Relaxed structures: Zr5NiSb3

In Zr5NiSb3, one Zr atom in 20 (8-fold site) was replaced by Sc or Ta. All runs used one cell of 36 atoms, in which the atoms and the lattice relaxed.

Zr5NiSb3 (P63/mcm), relaxed in HSE12s:
{"group": "P6_3/mcm", "cell": {"a": 8.577, "c": 5.735}, "sites": [["Ni", "2b", 0, 0, 0], ["Sb", "6g", 0, 0.3867, 0.75], ["Zr", "4d", "1/3", "2/3", 0], ["Zr", "6g", 0, 0.259, 0.25]]}

Sc substituting for Zr (8-fold site) in Zr5NiSb3 (P63/mcm), 1 in 20, relaxed in r2SCAN:
{"group": "P312", "cell": {"a": 8.612, "c": 11.576}, "sites": [["Ni", "1a", 0, 0, 0], ["Ni", "1b", 0, 0, 0.5], ["Ni", "2g", 0, 0, 0.2492], ["Sb", "6l", 0.0014, 0.3897, 0.8748], ["Sb", "6l", 0.3883, 0.0001, 0.3754], ["Sc", "1c", "1/3", "2/3", 0], ["Zr", "1d", "1/3", "2/3", 0.5], ["Zr", "1e", "2/3", "1/3", 0], ["Zr", "1f", "2/3", "1/3", 0.5], ["Zr", "2h", "1/3", "2/3", 0.2505], ["Zr", "2i", "2/3", "1/3", 0.2499], ["Zr", "6l", 0.0003, 0.2556, 0.6254], ["Zr", "6l", 0.2551, 0.0011, 0.1262]]}

Sc substituting for Zr (8-fold site) in Zr5NiSb3 (P63/mcm), 1 in 20, relaxed in PBEsol:
{"group": "P312", "cell": {"a": 8.525, "c": 11.458}, "sites": [["Ni", "1a", 0, 0, 0], ["Ni", "1b", 0, 0, 0.5], ["Ni", "2g", 0, 0, 0.2494], ["Sb", "6l", 0.0012, 0.3893, 0.8749], ["Sb", "6l", 0.3881, 0, 0.3753], ["Sc", "1c", "1/3", "2/3", 0], ["Zr", "1d", "1/3", "2/3", 0.5], ["Zr", "1e", "2/3", "1/3", 0], ["Zr", "1f", "2/3", "1/3", 0.5], ["Zr", "2h", "1/3", "2/3", 0.2503], ["Zr", "2i", "2/3", "1/3", 0.2499], ["Zr", "6l", 0.0002, 0.2572, 0.6254], ["Zr", "6l", 0.2568, 0.0011, 0.126]]}

Sc substituting for Zr (8-fold site) in Zr5NiSb3 (P63/mcm), 1 in 20, relaxed in HSE06:
{"group": "P312", "cell": {"a": 8.569, "c": 11.53}, "sites": [["Ni", "1a", 0, 0, 0], ["Ni", "1b", 0, 0, 0.5], ["Ni", "2g", 0, 0, 0.2491], ["Sb", "6l", 0.0009, 0.3888, 0.8745], ["Sb", "6l", 0.3876, 0, 0.3755], ["Sc", "1c", "1/3", "2/3", 0], ["Zr", "1d", "1/3", "2/3", 0.5], ["Zr", "1e", "2/3", "1/3", 0], ["Zr", "1f", "2/3", "1/3", 0.5], ["Zr", "2h", "1/3", "2/3", 0.2504], ["Zr", "2i", "2/3", "1/3", 0.25], ["Zr", "6l", 0.0003, 0.2569, 0.6255], ["Zr", "6l", 0.2563, 0.0009, 0.1266]]}

Sc substituting for Zr (8-fold site) in Zr5NiSb3 (P63/mcm), 1 in 20, relaxed in HSE12s:
{"group": "P312", "cell": {"a": 8.577, "c": 11.476}, "sites": [["Ni", "1a", 0, 0, 0], ["Ni", "1b", 0, 0, 0.5], ["Ni", "2g", 0, 0, 0.2496], ["Sb", "6l", 0.0011, 0.3878, 0.8746], ["Sb", "6l", 0.3865, 0, 0.3755], ["Sc", "1c", "1/3", "2/3", 0], ["Zr", "1d", "1/3", "2/3", 0.5], ["Zr", "1e", "2/3", "1/3", 0], ["Zr", "1f", "2/3", "1/3", 0.5], ["Zr", "2h", "1/3", "2/3", 0.2505], ["Zr", "2i", "2/3", "1/3", 0.25], ["Zr", "6l", 0.0001, 0.2593, 0.6256], ["Zr", "6l", 0.2588, 0.001, 0.1264]]}

Ta substituting for Zr (8-fold site) in Zr5NiSb3 (P63/mcm), 1 in 20, relaxed in r2SCAN:
{"group": "P312", "cell": {"a": 8.592, "c": 11.534}, "sites": [["Ni", "1a", 0, 0, 0], ["Ni", "1b", 0, 0, 0.5], ["Ni", "2g", 0, 0, 0.2495], ["Sb", "6l", 0.0007, 0.3888, 0.3748], ["Sb", "6l", 0.0016, 0.3895, 0.877], ["Ta", "1c", "1/3", "2/3", 0], ["Zr", "1d", "1/3", "2/3", 0.5], ["Zr", "1e", "2/3", "1/3", 0], ["Zr", "1f", "2/3", "1/3", 0.5], ["Zr", "2h", "1/3", "2/3", 0.2464], ["Zr", "2i", "2/3", "1/3", 0.2497], ["Zr", "6l", 0.0009, 0.2569, 0.1247], ["Zr", "6l", 0.2557, 0.0003, 0.6255]]}

Ta substituting for Zr (8-fold site) in Zr5NiSb3 (P63/mcm), 1 in 20, relaxed in PBEsol:
{"group": "P312", "cell": {"a": 8.508, "c": 11.423}, "sites": [["Ni", "1a", 0, 0, 0], ["Ni", "1b", 0, 0, 0.5], ["Ni", "2g", 0, 0, 0.2496], ["Sb", "6l", 0.0005, 0.3884, 0.3749], ["Sb", "6l", 0.0015, 0.3892, 0.8769], ["Ta", "1c", "1/3", "2/3", 0], ["Zr", "1d", "1/3", "2/3", 0.5], ["Zr", "1e", "2/3", "1/3", 0], ["Zr", "1f", "2/3", "1/3", 0.5], ["Zr", "2h", "1/3", "2/3", 0.2468], ["Zr", "2i", "2/3", "1/3", 0.2497], ["Zr", "6l", 0.0008, 0.2581, 0.1247], ["Zr", "6l", 0.2573, 0.0002, 0.6255]]}

Ta substituting for Zr (8-fold site) in Zr5NiSb3 (P63/mcm), 1 in 20, relaxed in HSE06:
{"group": "P312", "cell": {"a": 8.553, "c": 11.478}, "sites": [["Ni", "1a", 0, 0, 0], ["Ni", "1b", 0, 0, 0.5], ["Ni", "2g", 0, 0, 0.2497], ["Sb", "6l", 0.0007, 0.388, 0.3749], ["Sb", "6l", 0.0013, 0.3885, 0.8768], ["Ta", "1c", "1/3", "2/3", 0], ["Zr", "1d", "1/3", "2/3", 0.5], ["Zr", "1e", "2/3", "1/3", 0], ["Zr", "1f", "2/3", "1/3", 0.5], ["Zr", "2h", "1/3", "2/3", 0.2466], ["Zr", "2i", "2/3", "1/3", 0.2497], ["Zr", "6l", 0.001, 0.2585, 0.1247], ["Zr", "6l", 0.2574, 0.0002, 0.6255]]}

Ta substituting for Zr (8-fold site) in Zr5NiSb3 (P63/mcm), 1 in 20, relaxed in HSE12s:
{"group": "P312", "cell": {"a": 8.556, "c": 11.441}, "sites": [["Ni", "1a", 0, 0, 0], ["Ni", "1b", 0, 0, 0.5], ["Ni", "2g", 0, 0, 0.2495], ["Sb", "6l", 0.0007, 0.3872, 0.3749], ["Sb", "6l", 0.0013, 0.3877, 0.8767], ["Ta", "1c", "1/3", "2/3", 0], ["Zr", "1d", "1/3", "2/3", 0.5], ["Zr", "1e", "2/3", "1/3", 0], ["Zr", "1f", "2/3", "1/3", 0.5], ["Zr", "2h", "1/3", "2/3", 0.2466], ["Zr", "2i", "2/3", "1/3", 0.2497], ["Zr", "6l", 0.0011, 0.2604, 0.1247], ["Zr", "6l", 0.2591, 0.0001, 0.6255]]}
